Hf3Ta2RuN6 (P3m1)

This crystal was built from Hf3Ta2NbN6 (P3m1; itself made from HfN by substitution) by replacing Nb by Ru.

Method
r2SCAN: meta-GGA DFT (VASP), gave the structure
PBEsol: plane-wave DFT (VASP), relaxed for itself
SevenNet-l3i5: machine-learned potential, relaxed for itself

Computing times, on virtual CPUs of a shared Intel Xeon server
Method | k-points | One run
r2SCAN (VASP) | 12×12×2 | not given
r2SCAN (GPAW) | 12×12×2 | 9.3 min on 8 CPUs
PBEsol (VASP) | 12×12×2 | not given
TM (VASP) | 12×12×2 | not given
SevenNet-l3i5 | n/a | 1.3 s on 1 CPU
PBEsol+DMFT (w2dynamics) | 14×14×2 | not given
One run is the wall time to compute the 12-atom cell from scratch, at fixed geometry with those k-points, plus any analysis of its bands, orbitals and charges, which differs between methods. DMFT's k-points and times are for primitive cells, which can have fewer atoms, and one run covers its bands and all the iterations of its loop.

A machine-learned potential finds that this structure, once disturbed, distorts and gains at least 70 meV per atom. The density of states is a broadened average over interpolated bands, and can be 20% or more from the value at the Fermi level itself.

Properties
Property | r2SCAN | PBEsol | SevenNet-l3i5
Formation energy (eV/atom) | −1.214 | −1.214 | −1.112
Volume per atom (Å³) | 11.18 | 10.95 | 11.27
Density of states within 0.4 eV of E_F (states/eV per atom) | 0.28 | 0.34 | n/a

It has no band gap in r2SCAN, and the states at the Fermi level are mainly Hf d and Ru d. Dynamical mean-field theory (PBEsol+DMFT in w2dynamics; U = 4.8 eV and J = 0.62 eV on Ru d; a static U of 6 eV on N p) describes the paramagnet at 600 K. Such results depend on U and J, and some true Mott insulators stay metals. The paramagnet is a Fermi liquid. It has a mass enhancement of 1.0 and no large unscreened d moment.

Stability
At 0 K, SevenNet-l3i5 finds it unstable against strain.

Structure
data_Hf3Ta2RuN6
_symmetry_space_group_name_H-M 'P3m1'
_symmetry_Int_Tables_number 156
_cell_length_a 3.071
_cell_length_b 3.071
_cell_length_c 16.428
_cell_angle_alpha 90
_cell_angle_beta 90
_cell_angle_gamma 120
loop_
_atom_site_label
_atom_site_fract_x
_atom_site_fract_y
_atom_site_fract_z
N1 0.3333 0.6667 0.0117
N2 0.3333 0.6667 0.1706
N3 0.3333 0.6667 0.3336
N4 0.3333 0.6667 0.4991
N5 0.3333 0.6667 0.6678
N6 0.3333 0.6667 0.8373
Ru1 0 0 0.8964
Hf1 0.6667 0.3333 0.0786
Hf2 0 0 0.5876
Hf3 0.6667 0.3333 0.7501
Ta1 0 0 0.2489
Ta2 0.6667 0.3333 0.4183